Crystal record: IrRu3Se8 (R-3)

This crystal was modelled from RuSe2 (Pa-3) by replacing 25% of the Ru by Ir in an ordered pattern.

GPAW relaxed the cell in PBEsol, with GPAW's PBE PAW data sets, plane waves to 550 eV, Gaussian smearing of 0.1 eV. A copy was also relaxed with the machine-learned potential MACE-MPA-0.

Computing times, on virtual CPUs of a shared server
Method | k-points | One run
PBEsol (GPAW) | 6×6×6 | 3.2 min on 4 CPUs
SCAN (VASP) | 6×6×6 | not given
MACE-MPA-0 | n/a | under 1 s on 1 CPU
One run is the wall time to compute the 12-atom cell from scratch, at fixed geometry with those k-points, plus any analysis of its bands, orbitals and charges, which differs between methods.

Property | Method and value
Formation energy (eV/atom) | PBEsol gives −0.453, MACE-MPA-0 gives −0.423
Volume per atom (Å³) | PBEsol gives 17.36, MACE-MPA-0 gives 18.23
Bulk modulus (GPa) | MACE-MPA-0 gives 173

It has no band gap in PBEsol, and the states at the Fermi level are mainly Ru d and Se p.

At 0 K, MACE-MPA-0 finds no imaginary vibration at the zone centre. Its PBEsol energy of mixing from RuSe2 and IrSe2 in the Pa-3 structure is −12 meV/atom.

Trigonal, R-3 (No. 148, hexagonal axes), with a = 8.387 Å, c = 10.260 Å
Se 6c (0, 0, 0.3762), 18f (0.2524, 0.2527, 0.1261)
Ir 3a (0, 0, 0)
Ru 9e (0, 1/2, 0)